Relaxed structures: Sn2GeSeTe2

The amount of Bi in Sn2GeSeTe2 was varied, by putting it in place of one Te atom (6-fold site) in cells of 24 and 12 atoms. In each cell the atoms and the lattice relaxed.

Bi substituting for Te (6-fold site) in Sn2GeSeTe2 (P3m1), 12.5% Bi, relaxed in r2SCAN (VASP):
{"group": "P3m1", "cell": {"a": 8.526, "c": 11.285}, "sites": [["Bi", "1a", 0, 0, 0.9996], ["Ge", "1a", 0, 0, 0.4957], ["Ge", "3d", 0.5004, 0.0007, 0.4972], ["Se", "1b", "1/3", "2/3", 0.6714], ["Se", "3d", 0.3336, 0.1668, 0.6733], ["Sn", "1b", "1/3", "2/3", 0.1576], ["Sn", "1c", "2/3", "1/3", 0.7986], ["Sn", "3d", 0.1658, 0.3317, 0.7991], ["Sn", "3d", 0.3271, 0.1636, 0.1545], ["Te", "1c", "2/3", "1/3", 0.3685], ["Te", "3d", 0.1671, 0.3341, 0.3694], ["Te", "3d", 0.5005, 0.001, 0.0093]]}

Bi substituting for Te (6-fold site) in Sn2GeSeTe2 (P3m1), 12.5% Bi, relaxed in PBEsol (GPAW):
{"group": "P3m1", "cell": {"a": 8.454, "c": 10.734}, "sites": [["Bi", "1a", 0, 0, 0.9959], ["Ge", "1a", 0, 0, 0.5042], ["Ge", "3d", 0.5008, 0.0016, 0.5058], ["Se", "1b", "1/3", "2/3", 0.6618], ["Se", "3d", 0.3347, 0.1674, 0.6635], ["Sn", "1b", "1/3", "2/3", 0.165], ["Sn", "1c", "2/3", "1/3", 0.8032], ["Sn", "3d", 0.1664, 0.3328, 0.8031], ["Sn", "3d", 0.3282, 0.1641, 0.1624], ["Te", "1c", "2/3", "1/3", 0.3648], ["Te", "3d", 0.1668, 0.3337, 0.3653], ["Te", "3d", 0.5001, 0.0002, 0.0015]]}

Bi substituting for Te (6-fold site) in Sn2GeSeTe2 (P3m1), 25% Bi, relaxed in r2SCAN (VASP):
12
Lattice="4.2554 0 0 -2.1277 3.6853 0 0 0 22.6765" pbc="T T T"
Bi 0 0 0.057
Sn 2.128 1.228 1.709
Te 0 2.457 4.192
Ge 0 0 5.628
Se 2.128 1.228 7.682
Sn 0 2.457 9.079
Te 0 0 11.46
Sn 2.128 1.228 13.153
Te 0 2.457 15.515
Ge 0 0 16.976
Se 2.128 1.228 18.903
Sn 0 2.457 20.367

Bi substituting for Te (6-fold site) in Sn2GeSeTe2 (P3m1), 25% Bi, relaxed in PBEsol (GPAW):
12
Lattice="4.2233 0 0 -2.1116 3.6575 0 0 0 21.4316" pbc="T T T"
Sn 2.112 1.219 1.695
Te 0 2.438 3.925
Ge 0 0 5.394
Se 2.112 1.219 7.165
Sn 0 2.438 8.635
Te 0 0 10.747
Sn 2.112 1.219 12.526
Te 0 2.438 14.599
Ge 0 0 16.171
Se 2.112 1.219 17.728
Sn 0 2.438 19.337
Bi 0 0 21.382
